Relaxed structures from a DFT study of Sb on Ga's site in Ga2O3 (R-3c)

They can include metastable forms, forms that only their symmetry keeps from distorting, and reference structures, such as a clean host or a free molecule. Many lattices were held, and may come from another functional.

A supercell with the defect (31 Ga, 48 O and 1 Sb atoms, charge +2), relaxed in r2SCAN:
80
Lattice="-4.9964 -8.6539 0 -9.9927 0 0 -4.9964 -2.8846 -8.9768" pbc="T T T"
Ga -14.989 -8.653 -8.685
Ga -10.022 -8.616 -8.718
Ga -7.512 -4.371 -8.718
Ga -12.443 -4.32 -8.718
O -13.999 -10.107 -7.862
O -16.741 -8.782 -7.861
O -11.743 -8.802 -7.851
O -14.226 -7.069 -7.861
O -9.245 -7.081 -7.862
O -11.505 -5.76 -7.863
O -6.489 -5.769 -7.853
O -9.228 -4.462 -7.862
O -11.746 -2.733 -7.852
O -9.048 -10.085 -7.842
O -14.201 -4.427 -7.841
O -6.729 -2.791 -7.841
Ga -12.472 -7.199 -7.036
Ga -7.515 -7.201 -7.036
Ga -9.992 -2.907 -7.036
Sb -4.996 -2.885 -6.943
Ga -17.394 -10.041 -6.428
Ga -12.585 -10.044 -6.428
Ga -14.988 -5.878 -6.428
Ga -9.992 -5.769 -6.435
O -15.708 -10.228 -5.604
O -10.784 -10.243 -5.61
O -13.269 -8.493 -5.603
O -8.262 -8.535 -5.618
O -15.991 -7.245 -5.602
O -10.979 -7.214 -5.618
O -13.251 -5.889 -5.618
O -8.247 -5.902 -5.619
O -10.753 -4.194 -5.619
O -5.725 -4.222 -5.614
O -8.465 -2.887 -5.617
O -13.47 -2.847 -5.611
Ga -9.983 -8.623 -4.767
Ga -12.469 -4.351 -4.768
Ga -7.526 -4.334 -4.768
Ga -14.989 -8.654 -4.745
Ga -12.49 -7.214 -4.191
Ga -7.492 -7.209 -4.19
Ga -9.995 -2.883 -4.19
Ga -4.996 -2.883 -3.991
O -11.498 -8.662 -3.383
O -6.511 -8.65 -3.358
O -14.228 -7.342 -3.357
O -9.226 -7.341 -3.364
O -11.739 -5.643 -3.364
O -6.735 -5.624 -3.383
O -9.012 -4.32 -3.366
O -4.008 -4.345 -3.364
O -11.744 -3.017 -3.383
O -6.755 -3.008 -3.362
O -9.239 -1.311 -3.357
O -4.226 -1.295 -3.362
Ga -9.993 -5.769 -2.551
Ga -5.008 -5.789 -2.543
Ga -7.506 -1.421 -2.543
Ga -2.474 -1.442 -2.542
Ga -14.989 -8.654 -1.942
Ga -9.977 -8.649 -1.94
Ga -12.494 -4.343 -1.941
Ga -7.507 -4.316 -1.941
O -13.246 -8.775 -1.111
O -8.236 -8.79 -1.109
O -10.731 -7.083 -1.127
O -5.765 -7.087 -1.11
O -13.485 -5.78 -1.108
O -8.487 -5.753 -1.125
O -10.759 -4.476 -1.127
O -5.758 -4.452 -1.137
O -3.261 -2.764 -1.137
O -8.257 -2.741 -1.109
O -10.967 -1.449 -1.11
O -5.97 -1.442 -1.136
Ga -12.458 -7.205 -0.333
Ga -7.517 -7.188 -0.333
Ga -10.003 -2.917 -0.333
Ga -4.997 -2.885 -0.291

A supercell with the defect (63 Ga, 96 O and 1 Sb atoms, charge +2), relaxed in r2SCAN:
160
Lattice="9.9927 -5.7693 -4.4884 0 11.5386 -4.4884 9.9927 5.7693 4.4884" pbc="T T T"
O 10.782 4.227 -7.839
O 8.263 5.857 -7.839
O 10.934 7.224 -7.839
Sb 9.993 5.769 -6.94
Ga 9.996 2.777 -6.434
Ga 7.4 7.262 -6.434
Ga 12.583 7.268 -6.434
O 11.729 0.135 -5.614
O 8.999 1.414 -5.603
O 6.749 2.76 -5.616
O 11.725 2.766 -5.614
O 9.265 4.435 -5.612
O 14.22 4.465 -5.616
O 6.525 5.771 -5.614
O 11.512 5.806 -5.612
O 4.245 7.083 -5.614
O 9.201 7.067 -5.612
O 14.261 7.086 -5.602
O 6.718 8.807 -5.603
O 11.727 8.771 -5.615
O 9.008 10.082 -5.616
O 14.004 10.09 -5.614
Ga 9.997 -0.009 -4.771
Ga 7.461 4.322 -4.755
Ga 12.513 4.3 -4.755
Ga 4.987 8.654 -4.771
Ga 10.005 8.686 -4.755
Ga 14.994 8.662 -4.771
Ga 9.96 -2.85 -4.236
Ga 7.492 1.438 -4.189
Ga 12.49 1.432 -4.19
Ga 4.989 5.775 -4.19
Ga 14.994 5.769 -4.189
Ga 2.545 10.107 -4.236
Ga 7.493 10.101 -4.189
Ga 12.5 10.1 -4.19
Ga 17.473 10.051 -4.236
Ga 9.993 5.769 -3.986
O 8.239 -3.037 -3.362
O 13.233 -3.016 -3.375
O 10.744 -1.323 -3.368
O 8.48 -0.002 -3.365
O 13.474 -0.001 -3.367
O 5.755 1.316 -3.371
O 10.751 1.306 -3.367
O 15.745 1.309 -3.361
O 3.254 3.017 -3.361
O 8.26 3.025 -3.382
O 13.242 3.01 -3.363
O 5.979 4.335 -3.363
O 10.981 4.309 -3.363
O 15.969 4.326 -3.371
O 3.255 5.639 -3.367
O 8.235 5.644 -3.363
O 13.236 5.64 -3.381
O 5.749 7.344 -3.367
O 15.748 7.345 -3.365
O 0.765 7.356 -3.375
O 10.764 7.354 -3.363
O 8.483 8.642 -3.381
O 3.476 8.665 -3.368
O 13.479 8.657 -3.367
O 18.496 8.654 -3.362
O 5.751 9.965 -3.365
O 10.758 9.962 -3.363
O 15.759 9.965 -3.368
O 3.243 11.691 -3.362
O 8.255 11.666 -3.371
O 13.249 11.669 -3.367
O 10.979 12.981 -3.361
O 15.981 12.967 -3.375
Ga 7.494 -1.431 -2.544
Ga 12.484 -1.426 -2.542
Ga 4.997 2.888 -2.543
Ga 9.987 2.86 -2.522
Ga 14.987 2.883 -2.543
Ga 2.516 7.209 -2.542
Ga 7.477 7.229 -2.522
Ga 12.515 7.218 -2.522
Ga 17.478 7.205 -2.544
Ga 5.007 11.533 -2.544
Ga 9.995 11.537 -2.543
Ga 14.978 11.524 -2.542
Ga 5.009 0 -1.961
Ga 17.481 4.338 -1.961
Ga 7.488 12.97 -1.961
Ga 9.989 -0.006 -1.942
Ga 14.989 -0.003 -1.947
Ga 2.496 4.328 -1.947
Ga 7.488 4.325 -1.924
Ga 12.496 4.322 -1.923
Ga 4.993 8.66 -1.943
Ga 9.994 8.66 -1.924
Ga 14.996 8.653 -1.943
Ga 12.493 12.982 -1.947
O 4.016 -1.437 -1.127
O 1.737 -0.117 -1.108
O 6.742 -0.13 -1.125
O 11.73 -0.138 -1.122
O 16.74 -0.134 -1.111
O 4.259 1.573 -1.129
O 9.235 1.57 -1.123
O 14.234 1.571 -1.117
O 19.218 1.563 -1.108
O 1.507 2.877 -1.111
O 6.514 2.884 -1.122
O 11.506 2.881 -1.118
O 16.493 2.901 -1.129
O 4.236 4.195 -1.117
O 9.238 4.201 -1.129
O 14.231 4.199 -1.122
O 19.222 4.196 -1.127
O 6.735 5.903 -1.118
O 11.728 5.9 -1.129
O 16.727 5.903 -1.125
O 4.008 7.218 -1.122
O 9.012 7.207 -1.129
O 14.008 7.213 -1.123
O 6.734 8.525 -1.123
O 11.737 8.524 -1.118
O 9.233 10.225 -1.122
O 14.24 10.228 -1.122
O 6.509 11.534 -1.125
O 11.507 11.542 -1.117
O 9.226 12.833 -1.129
O 6.74 14.548 -1.127
O 11.731 14.564 -1.111
O 9.023 15.862 -1.107
Ga 7.495 1.44 -0.299
Ga 12.491 1.437 -0.295
Ga 2.536 1.453 -0.341
Ga 17.459 1.469 -0.341
Ga 4.992 5.772 -0.295
Ga 9.993 5.769 -0.288
Ga 14.991 5.771 -0.299
Ga 7.492 10.097 -0.299
Ga 12.496 10.099 -0.295
Ga 9.983 14.386 -0.341
Ga 5.005 2.892 0.293
Ga 9.997 2.881 0.301
Ga 14.979 2.889 0.293
Ga 7.49 7.21 0.3
Ga 12.492 7.217 0.3
Ga 9.994 11.527 0.293
O 5.977 1.443 1.12
O 8.256 2.753 1.122
O 13.248 2.753 1.127
O 5.753 4.458 1.127
O 10.75 4.458 1.127
O 15.747 4.454 1.12
O 8.479 5.769 1.127
O 13.473 5.773 1.121
O 10.75 7.08 1.126
O 8.249 8.781 1.121
O 10.977 10.097 1.127
O 8.255 11.41 1.12
Ga 7.495 4.323 1.929
Ga 12.494 4.33 1.929
Ga 9.989 8.655 1.929
Ga 9.993 5.769 2.532

A supercell with the defect (31 Ga, 48 O and 1 Sb atoms, charge +2), relaxed in HSE06:
80
Lattice="-4.9859 -8.6358 0 -9.9717 0 0 -4.9859 -2.8786 -8.9693" pbc="T T T"
Ga -14.957 -8.636 -8.671
Ga -10.001 -8.601 -8.704
Ga -7.495 -4.361 -8.705
Ga -12.419 -4.31 -8.705
O -13.971 -10.085 -7.853
O -16.705 -8.764 -7.852
O -14.196 -7.055 -7.852
O -9.225 -7.069 -7.854
O -11.483 -5.748 -7.855
O -9.207 -4.451 -7.854
O -9.036 -10.071 -7.831
O -11.719 -8.781 -7.844
O -6.478 -5.759 -7.846
O -14.173 -4.409 -7.831
O -6.704 -2.788 -7.831
O -11.718 -2.729 -7.845
Ga -12.445 -7.183 -7.033
Ga -7.5 -7.186 -7.033
Ga -9.971 -2.902 -7.033
Sb -4.986 -2.879 -6.929
Ga -17.357 -10.02 -6.419
Ga -12.559 -10.022 -6.419
Ga -14.956 -5.867 -6.419
Ga -9.972 -5.758 -6.424
O -15.678 -10.205 -5.597
O -10.76 -10.223 -5.61
O -13.241 -8.479 -5.597
O -8.245 -8.521 -5.612
O -15.955 -7.229 -5.596
O -10.953 -7.2 -5.612
O -13.226 -5.875 -5.612
O -8.231 -5.888 -5.613
O -10.732 -4.188 -5.613
O -5.713 -4.211 -5.613
O -8.444 -2.881 -5.611
O -13.443 -2.843 -5.61
Ga -9.96 -8.603 -4.765
Ga -12.443 -4.344 -4.766
Ga -7.512 -4.325 -4.766
Ga -14.958 -8.637 -4.743
Ga -12.464 -7.2 -4.182
Ga -7.475 -7.194 -4.182
Ga -9.975 -2.876 -4.182
Ga -4.985 -2.877 -3.976
O -11.474 -8.644 -3.38
O -6.499 -8.632 -3.353
O -14.197 -7.325 -3.353
O -9.205 -7.324 -3.361
O -11.714 -5.634 -3.36
O -6.72 -5.613 -3.38
O -8.996 -4.31 -3.361
O -4.003 -4.335 -3.359
O -11.72 -3.01 -3.379
O -6.738 -2.999 -3.358
O -9.218 -1.31 -3.353
O -4.216 -1.297 -3.357
Ga -9.972 -5.757 -2.553
Ga -4.999 -5.778 -2.543
Ga -7.491 -1.417 -2.543
Ga -2.467 -1.44 -2.543
Ga -14.957 -8.636 -1.933
Ga -9.955 -8.632 -1.932
Ga -12.469 -4.335 -1.932
Ga -7.491 -4.307 -1.932
O -13.218 -8.755 -1.11
O -8.219 -8.769 -1.105
O -10.709 -7.071 -1.124
O -5.755 -7.074 -1.109
O -13.454 -5.77 -1.104
O -8.468 -5.74 -1.124
O -10.738 -4.466 -1.125
O -5.747 -4.441 -1.134
O -3.255 -2.761 -1.134
O -8.242 -2.738 -1.105
O -10.942 -1.448 -1.109
O -5.956 -1.44 -1.133
Ga -12.431 -7.191 -0.337
Ga -7.501 -7.171 -0.337
Ga -9.984 -2.912 -0.337
Ga -4.986 -2.88 -0.291

A supercell with the defect (31 Ga, 48 O and 1 Sb atoms, charge +2), relaxed in PBEsol:
80
Lattice="-5.0039 -8.667 0 -10.0078 0 0 -5.0039 -2.889 -8.9679" pbc="T T T"
Ga -15.011 -8.667 -8.666
Ga -10.038 -8.628 -8.701
Ga -7.524 -4.38 -8.701
Ga -12.46 -4.326 -8.702
O -14.02 -10.122 -7.854
O -16.766 -8.796 -7.851
O -14.249 -7.079 -7.852
O -9.26 -7.089 -7.852
O -11.519 -5.77 -7.854
O -9.243 -4.471 -7.852
O -9.052 -10.093 -7.835
O -11.762 -8.816 -7.842
O -6.497 -5.779 -7.845
O -14.219 -4.446 -7.834
O -6.751 -2.791 -7.834
O -11.764 -2.735 -7.843
Ga -12.49 -7.21 -7.037
Ga -7.526 -7.212 -7.037
Ga -10.008 -2.912 -7.036
Sb -5.004 -2.89 -6.938
Ga -17.419 -10.055 -6.413
Ga -12.606 -10.059 -6.413
Ga -15.01 -5.89 -6.412
Ga -10.007 -5.778 -6.419
O -10.804 -10.259 -5.595
O -15.73 -10.246 -5.597
O -13.288 -8.505 -5.596
O -8.273 -8.546 -5.611
O -16.017 -7.256 -5.595
O -10.997 -7.226 -5.61
O -13.269 -5.902 -5.611
O -8.258 -5.913 -5.612
O -10.769 -4.2 -5.612
O -5.732 -4.233 -5.599
O -8.481 -2.892 -5.609
O -13.488 -2.848 -5.595
Ga -9.996 -8.634 -4.768
Ga -12.488 -4.36 -4.769
Ga -7.539 -4.34 -4.769
Ga -15.012 -8.668 -4.747
Ga -12.509 -7.226 -4.177
Ga -7.502 -7.219 -4.177
Ga -10.011 -2.887 -4.177
Ga -5.003 -2.887 -3.975
O -11.513 -8.675 -3.378
O -6.518 -8.663 -3.353
O -14.25 -7.355 -3.351
O -9.241 -7.353 -3.359
O -11.758 -5.65 -3.359
O -6.747 -5.63 -3.377
O -4.012 -4.352 -3.36
O -9.024 -4.326 -3.361
O -11.762 -3.023 -3.376
O -6.766 -3.015 -3.357
O -9.255 -1.311 -3.352
O -4.234 -1.295 -3.356
Ga -10.008 -5.778 -2.556
Ga -5.016 -5.798 -2.548
Ga -7.518 -1.424 -2.548
Ga -2.478 -1.444 -2.548
Ga -15.011 -8.667 -1.93
Ga -9.993 -8.663 -1.928
Ga -12.513 -4.35 -1.928
Ga -7.517 -4.323 -1.929
O -13.264 -8.791 -1.108
O -8.248 -8.806 -1.108
O -10.747 -7.092 -1.125
O -5.773 -7.097 -1.108
O -13.507 -5.789 -1.106
O -8.503 -5.761 -1.123
O -10.774 -4.486 -1.125
O -5.764 -4.461 -1.136
O -3.266 -2.767 -1.136
O -8.269 -2.745 -1.108
O -10.985 -1.452 -1.106
O -5.981 -1.445 -1.134
Ga -12.477 -7.216 -0.341
Ga -7.529 -7.199 -0.341
Ga -10.018 -2.923 -0.341
Ga -5.004 -2.89 -0.297
